Computed properties of Hf2TaNb3C4 (C2)

This crystal was modelled from HfNb2C2 (Immm) by replacing 25% of the Nb by Ta in an ordered pattern.

Method
The DFT code relaxed the cell in r2SCAN, with the DFT code's soft PAW datasets, plane waves to 500 eV, Gaussian smearing of 0.1 eV. A copy was also relaxed with PBEsol and the machine-learned potential PET-OMAD-S.

Computing times, on virtual CPUs of a shared Intel Xeon server
Method | k-points | One run
r2SCAN | 7×7×7 | 4.9 min on 1 CPU
PBEsol | 7×7×7 | 2.7 min on 1 CPU
PET-OMAD-S | n/a | under 1 s on 1 CPU
One run is the wall time to compute the 10-atom cell from scratch, at fixed geometry with those k-points, plus any analysis of its bands, orbitals and charges, which differs between methods.

The formation energy's elemental references include diamond-cubic C. The density of states is a broadened average over interpolated bands, and can be 20% or more from the value at the Fermi level itself.

Structure
The crystal is monoclinic (C2). Its primitive cell in extended XYZ format, in Å:
10
Lattice="3.2195 4.3593 0 3.218 -4.3582 0 -1.6097 -2.1796 -4.9312" pbc="T T T"
C 3.208 -2.179 -3.293
C 0.01 -2.179 -3.293
C 4.829 0.013 -1.633
C 1.609 -0.012 -1.633
Ta 1.609 -2.179 -1.826
Nb 1.61 2.18 -1.817
Nb 0 0 -3.111
Nb 3.219 0.001 -3.114
Hf 1.61 2.18 -4.928
Hf 3.219 0.001 -0.007

Stability
At 0 K, r2SCAN finds no imaginary vibration at the zone centre.

Properties
Property | r2SCAN | PBEsol | PET-OMAD-S
Formation energy (eV/atom) | −0.795 | −0.730 | −0.748
Volume per atom (Å³) | 13.84 | 13.56 | 13.52
Bulk modulus (GPa) | n/a | 220 | 208
Density of states within 0.4 eV of E_F (states/eV per atom) | 0.31 | 0.33 | n/a
Shear modulus (GPa) | n/a | 138 | 142
Debye temperature from elasticity (K) | n/a | 500 | 505

It has no band gap in r2SCAN.